Relaxed structures: Cs2NaYF6

In Cs2NaYF6, one Y atom in 4 was replaced by Sc, Zr or Lu. All runs used one cell of 40 atoms, in which the atoms and the lattice relaxed.

Sc substituting for Y in Cs2NaYF6 (Fm-3m), 1 in 4, relaxed in r2SCAN (VASP):
{"group": "Pm-3m", "cell": {"a": 8.969}, "sites": [["Cs", "8g", 0.2478, 0.2478, 0.2478], ["F", "6e", 0, 0, 0.2277], ["F", "6f", 0.2418, 0.5, 0.5], ["F", "12h", 0, 0.2569, 0.5], ["Na", "1b", 0.5, 0.5, 0.5], ["Na", "3d", 0, 0, 0.5], ["Sc", "1a", 0, 0, 0], ["Y", "3c", 0, 0.5, 0.5]]}

Sc substituting for Y in Cs2NaYF6 (Fm-3m), 1 in 4, relaxed in PBEsol (VASP):
{"group": "Pm-3m", "cell": {"a": 8.949}, "sites": [["Cs", "8g", 0.2476, 0.2476, 0.2476], ["F", "6e", 0, 0, 0.2271], ["F", "6f", 0.2409, 0.5, 0.5], ["F", "12h", 0, 0.2578, 0.5], ["Na", "1b", 0.5, 0.5, 0.5], ["Na", "3d", 0, 0, 0.5], ["Sc", "1a", 0, 0, 0], ["Y", "3c", 0, 0.5, 0.5]]}

Zr substituting for Y in Cs2NaYF6 (Fm-3m), 1 in 4, spin-polarized, relaxed in r2SCAN (VASP):
{"group": "Pm-3m", "cell": {"a": 8.994}, "sites": [["Cs", "8g", 0.2489, 0.2489, 0.2489], ["F", "6e", 0, 0, 0.2372], ["F", "6f", 0.2416, 0.5, 0.5], ["F", "12h", 0, 0.2577, 0.5], ["Na", "1b", 0.5, 0.5, 0.5], ["Na", "3d", 0, 0, 0.5], ["Y", "3c", 0, 0.5, 0.5], ["Zr", "1a", 0, 0, 0]]}

Zr substituting for Y in Cs2NaYF6 (Fm-3m), 1 in 4, spin-polarized, relaxed in PBEsol (VASP):
{"group": "Pm-3m", "cell": {"a": 8.974}, "sites": [["Cs", "8g", 0.2487, 0.2487, 0.2487], ["F", "6e", 0, 0, 0.2364], ["F", "6f", 0.2407, 0.5, 0.5], ["F", "12h", 0, 0.2585, 0.5], ["Na", "1b", 0.5, 0.5, 0.5], ["Na", "3d", 0, 0, 0.5], ["Y", "3c", 0, 0.5, 0.5], ["Zr", "1a", 0, 0, 0]]}

Lu substituting for Y in Cs2NaYF6 (Fm-3m), 1 in 4, relaxed in r2SCAN (VASP):
{"group": "Pm-3m", "cell": {"a": 9.0}, "sites": [["Cs", "8g", 0.2495, 0.2495, 0.2495], ["F", "6e", 0, 0, 0.2386], ["F", "6f", 0.2417, 0.5, 0.5], ["F", "12h", 0, 0.258, 0.5], ["Lu", "1a", 0, 0, 0], ["Na", "1b", 0.5, 0.5, 0.5], ["Na", "3d", 0, 0, 0.5], ["Y", "3c", 0, 0.5, 0.5]]}

Lu substituting for Y in Cs2NaYF6 (Fm-3m), 1 in 4, relaxed in PBEsol (VASP):
{"group": "Pm-3m", "cell": {"a": 8.984}, "sites": [["Cs", "8g", 0.2495, 0.2495, 0.2495], ["F", "6e", 0, 0, 0.238], ["F", "6f", 0.2407, 0.5, 0.5], ["F", "12h", 0, 0.2589, 0.5], ["Lu", "1a", 0, 0, 0], ["Na", "1b", 0.5, 0.5, 0.5], ["Na", "3d", 0, 0, 0.5], ["Y", "3c", 0, 0.5, 0.5]]}
